Relaxed structures: TaS2

The crystal structure of TaS2 was changed from trigonal prismatic (2H) to R3m, pyrite or octahedral (1T). The composition was held, and the atoms and the lattice relaxed within each structure's symmetry.

TaS2 (Pa-3), unstable to distortion according to a learned potential, relaxed in PBE+D3(BJ) (VASP):
{"group": "Pa-3", "cell": {"a": 6.021}, "sites": [["S", "8c", 0.1452, 0.6452, 0.8548], ["Ta", "4a", 0, 0, 0]]}
